Relaxed structures: SnHgS2

In SnHgS2, every Hg atom was replaced by Zn or Cd. Each began in the structure of SnHgS2, and the atoms and the lattice relaxed within its symmetry.

SnHgS2 (P-3m1), relaxed in AM05 (VASP):
{"group": "P-3m1", "cell": {"a": 3.637, "c": 9.777}, "sites": [["Hg", "1a", 0, 0, 0], ["S", "2d", "1/3", "2/3", 0.3488], ["Sn", "1b", 0, 0, 0.5]]}

SnHgS2 (P-3m1), relaxed in TM (VASP):
{"group": "P-3m1", "cell": {"a": 3.607, "c": 8.823}, "sites": [["Hg", "1a", 0, 0, 0], ["S", "2d", "1/3", "2/3", 0.33], ["Sn", "1b", 0, 0, 0.5]]}

SnZnS2 (P-3m1), unstable to distortion according to a learned potential, relaxed in r2SCAN (our DFT code):
{"group": "P-3m1", "cell": {"a": 3.778, "c": 6.607}, "sites": [["S", "2d", "1/3", "2/3", 0.2089], ["Sn", "1b", 0, 0, 0.5], ["Zn", "1a", 0, 0, 0]]}

SnZnS2 (P-3m1), unstable to distortion according to a learned potential, relaxed in AM05 (VASP):
{"group": "P-3m1", "cell": {"a": 3.734, "c": 6.55}, "sites": [["S", "2d", "1/3", "2/3", 0.2088], ["Sn", "1b", 0, 0, 0.5], ["Zn", "1a", 0, 0, 0]]}

SnZnS2 (P-3m1), unstable to distortion according to a learned potential, relaxed in TM (VASP):
{"group": "P-3m1", "cell": {"a": 3.713, "c": 6.617}, "sites": [["S", "2d", "1/3", "2/3", 0.2076], ["Sn", "1b", 0, 0, 0.5], ["Zn", "1a", 0, 0, 0]]}

SnCdS2 (P-3m1), unstable to distortion according to a learned potential, relaxed in AM05 (VASP):
{"group": "P-3m1", "cell": {"a": 3.91, "c": 6.723}, "sites": [["Cd", "1a", 0, 0, 0], ["S", "2d", "1/3", "2/3", 0.2299], ["Sn", "1b", 0, 0, 0.5]]}

SnCdS2 (P-3m1), unstable to distortion according to a learned potential, relaxed in TM (VASP):
{"group": "P-3m1", "cell": {"a": 3.901, "c": 6.786}, "sites": [["Cd", "1a", 0, 0, 0], ["S", "2d", "1/3", "2/3", 0.2293], ["Sn", "1b", 0, 0, 0.5]]}

SnCdS2 (P-3m1), held on the lattice of SnHgS2, relaxed in r2SCAN (our DFT code):
{"group": "P-3m1", "cell": {"a": 3.657, "c": 9.225}, "sites": [["Cd", "1a", 0, 0, 0], ["S", "2d", "1/3", "2/3", 0.3383], ["Sn", "1b", 0, 0, 0.5]]}

SnCdS2 (P-3m1), held on the lattice of SnHgS2, relaxed in AM05 (VASP):
{"group": "P-3m1", "cell": {"a": 3.638, "c": 9.747}, "sites": [["Cd", "1a", 0, 0, 0], ["S", "2d", "1/3", "2/3", 0.3469], ["Sn", "1b", 0, 0, 0.5]]}

SnCdS2 (P-3m1), held on the lattice of SnHgS2, relaxed in TM (VASP):
{"group": "P-3m1", "cell": {"a": 3.608, "c": 8.822}, "sites": [["Cd", "1a", 0, 0, 0], ["S", "2d", "1/3", "2/3", 0.3268], ["Sn", "1b", 0, 0, 0.5]]}
